Relaxed structures from a DFT study of P on Al's site in Al2O3 (R-3c)

They can include metastable forms, forms that only their symmetry keeps from distorting, and reference structures, such as a clean host or a free molecule. Many lattices were held, and may come from another functional.

A supercell with the defect (31 Al, 48 O and 1 P atoms, charge +2), relaxed in r2SCAN:
80
Lattice="-4.7539 -8.2341 0 -9.5079 0 0 -4.7539 -2.7447 -8.6536" pbc="T T T"
Al -14.261 -8.234 -8.415
Al -9.534 -8.235 -8.417
Al -11.872 -4.093 -8.417
Al -7.116 -4.14 -8.418
O -13.302 -9.628 -7.586
O -15.947 -8.367 -7.585
O -11.169 -8.363 -7.572
O -8.791 -6.766 -7.57
O -13.535 -6.705 -7.586
O -10.973 -5.471 -7.571
O -6.188 -5.491 -7.573
O -8.759 -4.229 -7.57
O -11.166 -2.612 -7.572
O -8.723 -9.732 -7.455
O -13.574 -4.043 -7.454
O -6.225 -2.687 -7.455
Al -11.875 -6.852 -6.733
Al -7.144 -6.859 -6.733
Al -9.503 -2.758 -6.733
P -4.753 -2.744 -6.638
Al -16.604 -9.59 -6.249
Al -11.916 -9.585 -6.25
Al -14.265 -5.528 -6.25
Al -9.507 -5.489 -6.249
O -10.2 -9.795 -5.461
O -5.435 -3.939 -5.462
O -12.887 -2.738 -5.46
O -14.983 -9.719 -5.413
O -12.616 -8.119 -5.414
O -7.859 -8.134 -5.418
O -15.185 -6.867 -5.413
O -10.427 -6.872 -5.415
O -12.621 -5.597 -5.418
O -7.85 -5.596 -5.416
O -10.245 -4.002 -5.416
O -8.042 -2.739 -5.418
Al -14.261 -8.234 -4.554
Al -9.481 -8.209 -4.558
Al -11.876 -4.152 -4.558
Al -7.165 -4.107 -4.558
Al -11.886 -6.875 -4.088
Al -7.118 -6.856 -4.087
Al -9.518 -2.737 -4.087
Al -4.753 -2.744 -3.977
O -10.947 -8.255 -3.275
O -6.393 -5.352 -3.275
O -11.182 -2.859 -3.275
O -6.208 -8.232 -3.24
O -13.532 -6.974 -3.239
O -8.762 -6.974 -3.242
O -11.167 -5.39 -3.243
O -8.593 -4.101 -3.243
O -3.836 -4.131 -3.241
O -6.412 -2.845 -3.24
O -8.782 -1.26 -3.24
O -4.012 -1.256 -3.241
Al -9.507 -5.49 -2.423
Al -4.768 -5.504 -2.403
Al -7.135 -1.353 -2.403
Al -2.357 -1.378 -2.403
Al -14.261 -8.234 -1.922
Al -9.481 -8.242 -1.915
Al -11.905 -4.136 -1.916
Al -7.137 -4.09 -1.915
O -12.611 -8.335 -1.071
O -10.204 -6.759 -1.09
O -5.493 -6.757 -1.071
O -8.061 -5.458 -1.09
O -10.258 -4.255 -1.09
O -5.488 -4.23 -1.083
O -3.101 -2.64 -1.084
O -10.418 -1.38 -1.071
O -5.671 -1.366 -1.083
O -7.821 -8.345 -1.042
O -12.821 -5.523 -1.041
O -7.88 -2.604 -1.042
Al -11.827 -6.876 -0.293
Al -7.147 -6.806 -0.292
Al -9.549 -2.789 -0.294
Al -4.754 -2.745 -0.239

A supercell with the defect (63 Al, 96 O and 1 P atoms, charge +2), relaxed in r2SCAN:
160
Lattice="9.5079 -5.4894 -4.3268 0 10.9788 -4.3268 9.5079 5.4894 4.3268" pbc="T T T"
O 10.197 4.191 -7.452
O 8.04 5.542 -7.452
O 10.288 6.735 -7.452
P 9.508 5.489 -6.636
Al 9.508 2.704 -6.251
Al 7.096 6.882 -6.251
Al 11.92 6.882 -6.251
O 8.83 4.296 -5.464
O 10.881 5.499 -5.464
O 8.814 6.674 -5.464
O 11.149 0.111 -5.41
O 8.589 1.373 -5.407
O 6.42 2.648 -5.418
O 11.143 2.641 -5.412
O 13.513 4.235 -5.418
O 6.224 5.498 -5.412
O 4.03 6.757 -5.41
O 13.532 6.752 -5.407
O 6.403 8.343 -5.407
O 11.158 8.33 -5.412
O 8.592 9.584 -5.418
O 13.345 9.6 -5.41
Al 9.505 -0.009 -4.562
Al 7.098 4.128 -4.551
Al 11.892 4.083 -4.551
Al 4.748 8.241 -4.562
Al 14.271 8.236 -4.562
Al 9.534 8.258 -4.551
Al 9.482 -2.748 -4.093
Al 7.134 1.373 -4.089
Al 11.883 1.357 -4.08
Al 4.742 5.499 -4.08
Al 14.26 5.492 -4.089
Al 2.387 9.631 -4.094
Al 7.13 9.603 -4.089
Al 11.899 9.612 -4.08
Al 16.655 9.586 -4.093
Al 9.508 5.489 -3.979
O 12.565 -2.88 -3.258
O 5.49 1.264 -3.252
O 7.877 2.877 -3.277
O 10.426 4.108 -3.252
O 15.177 4.122 -3.253
O 7.853 5.385 -3.251
O 12.586 5.383 -3.277
O 0.731 7.027 -3.258
O 10.246 6.975 -3.252
O 8.062 8.208 -3.277
O 7.858 11.082 -3.253
O 15.228 12.321 -3.258
O 7.849 -2.88 -3.244
O 10.23 -1.289 -3.24
O 8.054 -0.004 -3.249
O 12.806 -0.005 -3.241
O 10.237 1.249 -3.243
O 14.992 1.258 -3.232
O 3.102 2.856 -3.232
O 12.606 2.852 -3.244
O 5.675 4.126 -3.244
O 3.101 5.381 -3.241
O 5.471 6.979 -3.243
O 14.993 6.977 -3.249
O 12.816 8.241 -3.243
O 17.586 8.238 -3.244
O 3.277 8.253 -3.24
O 5.477 9.495 -3.249
O 10.244 9.491 -3.244
O 15.017 9.504 -3.24
O 3.089 11.111 -3.244
O 12.618 11.093 -3.241
O 10.431 12.354 -3.232
Al 7.131 -1.367 -2.407
Al 11.881 -1.365 -2.401
Al 4.761 2.746 -2.409
Al 9.508 2.728 -2.394
Al 14.257 2.75 -2.409
Al 2.385 6.861 -2.401
Al 7.117 6.87 -2.394
Al 11.9 6.87 -2.394
Al 16.634 6.859 -2.406
Al 4.759 10.976 -2.407
Al 9.506 10.972 -2.409
Al 14.258 10.972 -2.401
Al 4.768 -0.005 -1.936
Al 9.508 -0.007 -1.92
Al 14.268 0 -1.912
Al 2.374 4.112 -1.912
Al 7.131 4.119 -1.908
Al 11.883 4.116 -1.908
Al 16.636 4.132 -1.936
Al 4.748 8.238 -1.92
Al 9.51 8.233 -1.908
Al 14.268 8.237 -1.92
Al 7.12 12.341 -1.936
Al 11.882 12.356 -1.912
O 3.828 -1.363 -1.079
O 1.644 -0.099 -1.062
O 6.409 -0.117 -1.087
O 11.157 -0.12 -1.077
O 4.053 1.482 -1.092
O 8.78 1.48 -1.086
O 13.54 1.484 -1.068
O 18.28 1.473 -1.062
O 6.217 2.747 -1.084
O 10.964 2.742 -1.078
O 15.706 2.769 -1.092
O 4.023 4 -1.068
O 8.783 4.007 -1.085
O 13.529 4.011 -1.084
O 18.282 3.996 -1.079
O 6.4 5.602 -1.078
O 11.154 5.603 -1.085
O 15.913 5.609 -1.087
O 3.826 6.866 -1.077
O 8.587 6.858 -1.085
O 13.344 6.863 -1.086
O 6.4 8.125 -1.086
O 11.16 8.124 -1.078
O 8.778 9.711 -1.084
O 13.542 9.722 -1.077
O 6.202 10.976 -1.087
O 10.961 10.984 -1.068
O 8.765 12.217 -1.091
O 6.414 13.834 -1.079
O 8.6 15.094 -1.062
O 15.944 -0.106 -1.041
O 1.444 2.713 -1.041
O 11.136 13.861 -1.041
Al 2.439 1.361 -0.294
Al 16.618 1.431 -0.294
Al 9.468 13.676 -0.294
Al 7.133 1.369 -0.247
Al 11.883 1.369 -0.235
Al 4.752 5.493 -0.235
Al 9.508 5.489 -0.236
Al 14.264 5.493 -0.247
Al 7.127 9.606 -0.247
Al 11.889 9.607 -0.235
Al 9.511 2.744 0.244
Al 14.252 2.747 0.241
Al 4.761 2.752 0.241
Al 7.129 6.86 0.244
Al 11.885 6.864 0.244
Al 9.511 10.969 0.241
O 5.668 1.375 1.08
O 7.862 2.629 1.084
O 12.614 2.634 1.098
O 5.482 4.228 1.098
O 10.238 4.229 1.091
O 14.992 4.221 1.08
O 8.052 5.487 1.091
O 12.808 5.494 1.084
O 10.235 6.752 1.091
O 7.854 8.345 1.084
O 10.429 9.607 1.098
O 7.865 10.872 1.08
Al 7.136 4.109 1.917
Al 11.89 4.125 1.917
Al 9.499 8.234 1.917
Al 9.508 5.489 2.402

A supercell with the defect (31 Al, 48 O and 1 P atoms, charge +2), relaxed in HSE06:
80
Lattice="-4.7509 -8.2288 0 -9.5018 0 0 -4.7509 -2.7429 -8.6486" pbc="T T T"
Al -14.252 -8.229 -8.406
Al -9.527 -8.233 -8.406
Al -11.867 -4.09 -8.406
Al -7.11 -4.135 -8.407
O -13.293 -9.622 -7.579
O -15.937 -8.362 -7.579
O -11.162 -8.357 -7.566
O -8.786 -6.762 -7.563
O -13.526 -6.7 -7.579
O -10.966 -5.467 -7.563
O -6.184 -5.489 -7.567
O -8.753 -4.226 -7.563
O -11.158 -2.61 -7.566
O -8.721 -9.731 -7.442
O -13.568 -4.035 -7.442
O -6.215 -2.686 -7.442
Al -7.139 -6.855 -6.728
Al -11.868 -6.848 -6.728
Al -9.497 -2.756 -6.728
P -4.75 -2.743 -6.618
Al -16.596 -9.584 -6.244
Al -11.907 -9.581 -6.244
Al -14.255 -5.521 -6.245
Al -9.501 -5.486 -6.242
O -10.189 -9.794 -5.46
O -5.428 -3.93 -5.462
O -12.887 -2.737 -5.46
O -14.975 -9.713 -5.408
O -12.607 -8.114 -5.409
O -7.853 -8.129 -5.412
O -15.175 -6.861 -5.408
O -10.42 -6.868 -5.41
O -12.613 -5.594 -5.412
O -7.844 -5.592 -5.41
O -10.24 -4 -5.41
O -8.037 -2.737 -5.412
Al -14.252 -8.229 -4.551
Al -9.474 -8.203 -4.553
Al -11.868 -4.151 -4.553
Al -7.161 -4.104 -4.553
Al -11.878 -6.872 -4.082
Al -7.112 -6.851 -4.081
Al -9.513 -2.734 -4.081
Al -4.75 -2.742 -3.966
O -10.939 -8.25 -3.272
O -6.388 -5.347 -3.272
O -11.177 -2.857 -3.271
O -6.204 -8.226 -3.235
O -13.523 -6.97 -3.235
O -8.756 -6.97 -3.237
O -11.161 -5.387 -3.238
O -8.588 -4.098 -3.238
O -3.834 -4.129 -3.237
O -6.408 -2.843 -3.236
O -8.777 -1.258 -3.235
O -4.009 -1.255 -3.236
Al -9.501 -5.486 -2.42
Al -4.766 -5.501 -2.399
Al -7.131 -1.351 -2.399
Al -2.354 -1.377 -2.399
Al -14.252 -8.229 -1.917
Al -9.474 -8.237 -1.91
Al -11.898 -4.134 -1.91
Al -7.132 -4.087 -1.91
O -12.603 -8.33 -1.067
O -10.196 -6.755 -1.087
O -5.489 -6.752 -1.068
O -8.056 -5.454 -1.087
O -10.252 -4.253 -1.087
O -5.484 -4.228 -1.08
O -3.099 -2.638 -1.08
O -10.411 -1.379 -1.067
O -5.668 -1.366 -1.08
O -7.815 -8.339 -1.037
O -12.814 -5.52 -1.037
O -7.875 -2.601 -1.037
Al -11.819 -6.872 -0.291
Al -7.142 -6.8 -0.291
Al -9.544 -2.787 -0.292
Al -4.751 -2.743 -0.236

A supercell with the defect (31 Al, 48 O and 1 P atoms, charge +2), relaxed in PBEsol:
80
Lattice="-4.7727 -8.2666 0 -9.5455 0 0 -4.7727 -2.7555 -8.6721" pbc="T T T"
Al -14.318 -8.267 -8.427
Al -9.571 -8.268 -8.428
Al -7.145 -4.155 -8.429
Al -11.92 -4.11 -8.429
O -13.354 -9.666 -7.6
O -16.011 -8.401 -7.599
O -11.213 -8.397 -7.585
O -8.827 -6.79 -7.583
O -13.588 -6.73 -7.6
O -11.014 -5.493 -7.584
O -6.211 -5.513 -7.586
O -8.795 -4.247 -7.583
O -11.211 -2.621 -7.585
O -8.753 -9.77 -7.471
O -13.629 -4.063 -7.47
O -6.253 -2.694 -7.471
Al -11.922 -6.879 -6.748
Al -7.172 -6.886 -6.748
Al -9.541 -2.769 -6.748
P -4.772 -2.755 -6.644
Al -16.67 -9.627 -6.258
Al -11.963 -9.623 -6.258
Al -14.321 -5.549 -6.258
Al -9.545 -5.511 -6.256
O -10.238 -9.837 -5.47
O -5.455 -3.952 -5.471
O -12.941 -2.748 -5.47
O -15.04 -9.76 -5.422
O -7.889 -8.165 -5.427
O -12.665 -8.149 -5.423
O -15.247 -6.894 -5.422
O -10.47 -6.899 -5.424
O -12.67 -5.621 -5.427
O -7.879 -5.62 -5.424
O -10.285 -4.017 -5.424
O -8.076 -2.75 -5.427
Al -14.318 -8.267 -4.564
Al -9.518 -8.241 -4.567
Al -11.923 -4.169 -4.568
Al -7.193 -4.123 -4.568
Al -11.933 -6.902 -4.09
Al -7.146 -6.882 -4.09
Al -9.556 -2.747 -4.09
Al -4.772 -2.755 -3.975
O -10.988 -8.289 -3.281
O -6.418 -5.37 -3.28
O -11.229 -2.871 -3.28
O -6.231 -8.264 -3.244
O -13.586 -7.003 -3.244
O -8.797 -7.003 -3.245
O -11.213 -5.41 -3.246
O -8.625 -4.117 -3.246
O -3.849 -4.149 -3.246
O -6.44 -2.858 -3.245
O -8.818 -1.263 -3.244
O -4.028 -1.258 -3.245
Al -9.545 -5.511 -2.427
Al -4.787 -5.526 -2.408
Al -7.164 -1.358 -2.408
Al -2.365 -1.383 -2.408
Al -14.318 -8.267 -1.921
Al -9.519 -8.274 -1.913
Al -11.952 -4.153 -1.913
Al -7.165 -4.107 -1.913
O -12.66 -8.371 -1.071
O -10.244 -6.784 -1.089
O -5.513 -6.782 -1.071
O -8.094 -5.48 -1.088
O -10.297 -4.273 -1.089
O -5.508 -4.249 -1.083
O -3.113 -2.649 -1.083
O -10.461 -1.384 -1.071
O -5.696 -1.372 -1.083
O -7.851 -8.38 -1.041
O -12.875 -5.544 -1.041
O -7.909 -2.612 -1.042
Al -11.877 -6.904 -0.291
Al -7.173 -6.835 -0.291
Al -9.586 -2.797 -0.293
Al -4.772 -2.756 -0.239
